Relaxed structures: NaYCo4O8

Biaxial strain was applied to NaYCo4O8 in the (001) plane. Positive strain is tensile. The atoms and the rest of the lattice relaxed, so that the only stress is the imposed one.

NaYCo4O8 (F-43m), -1% biaxial strain in the (001) plane, relaxed in r2SCAN (VASP):
{"group": "I-4m2", "cell": {"a": 5.857, "c": 8.498}, "sites": [["Co", "8i", 0, 0.245, 0.6225], ["Na", "2c", 0, 0.5, 0.25], ["O", "8i", 0, 0.2119, 0.3988], ["O", "8i", 0, 0.2871, 0.8523], ["Y", "2a", 0, 0, 0]]}

NaYCo4O8 (F-43m), -1% biaxial strain in the (001) plane, relaxed in PBEsol (VASP):
{"group": "I-4m2", "cell": {"a": 5.832, "c": 8.471}, "sites": [["Co", "8i", 0, 0.2452, 0.6225], ["Na", "2c", 0, 0.5, 0.25], ["O", "8i", 0, 0.2097, 0.3999], ["O", "8i", 0, 0.2881, 0.8516], ["Y", "2a", 0, 0, 0]]}

NaYCo4O8 (F-43m), -2% biaxial strain in the (001) plane, relaxed in r2SCAN (VASP):
{"group": "I-4m2", "cell": {"a": 5.798, "c": 8.628}, "sites": [["Co", "8i", 0, 0.2452, 0.6225], ["Na", "2c", 0, 0.5, 0.25], ["O", "8i", 0, 0.2155, 0.4017], ["O", "8i", 0, 0.2842, 0.8496], ["Y", "2a", 0, 0, 0]]}

NaYCo4O8 (F-43m), -2% biaxial strain in the (001) plane, relaxed in PBEsol (VASP):
{"group": "I-4m2", "cell": {"a": 5.773, "c": 8.603}, "sites": [["Co", "8i", 0, 0.2453, 0.6225], ["Na", "2c", 0, 0.5, 0.25], ["O", "8i", 0, 0.2131, 0.4027], ["O", "8i", 0, 0.2851, 0.8489], ["Y", "2a", 0, 0, 0]]}

NaYCo4O8 (F-43m), -3% biaxial strain in the (001) plane, relaxed in r2SCAN (VASP):
{"group": "I-4m2", "cell": {"a": 5.739, "c": 8.749}, "sites": [["Co", "8i", 0, 0.2453, 0.6225], ["Na", "2c", 0, 0.5, 0.25], ["O", "8i", 0, 0.219, 0.4043], ["O", "8i", 0, 0.2812, 0.8471], ["Y", "2a", 0, 0, 0]]}

NaYCo4O8 (F-43m), -3% biaxial strain in the (001) plane, relaxed in PBEsol (VASP):
{"group": "I-4m2", "cell": {"a": 5.714, "c": 8.73}, "sites": [["Co", "8i", 0, 0.2455, 0.6224], ["Na", "2c", 0, 0.5, 0.25], ["O", "8i", 0, 0.2166, 0.4053], ["O", "8i", 0, 0.2821, 0.8464], ["Y", "2a", 0, 0, 0]]}

NaYCo4O8 (F-43m), -3% biaxial strain in the (001) plane, other dimensions held, relaxed in r2SCAN (VASP):
{"group": "I-4m2", "cell": {"a": 5.739, "c": 8.367}, "sites": [["Co", "8i", 0, 0.2456, 0.6228], ["Na", "2c", 0, 0.5, 0.25], ["O", "8i", 0, 0.2154, 0.3984], ["O", "8i", 0, 0.2862, 0.8513], ["Y", "2a", 0, 0, 0]]}

NaYCo4O8 (F-43m), -3% biaxial strain in the (001) plane, other dimensions held, relaxed in PBEsol (VASP):
{"group": "I-4m2", "cell": {"a": 5.714, "c": 8.331}, "sites": [["Co", "8i", 0, 0.2458, 0.6229], ["Na", "2c", 0, 0.5, 0.25], ["O", "8i", 0, 0.2133, 0.3993], ["O", "8i", 0, 0.2873, 0.8508], ["Y", "2a", 0, 0, 0]]}
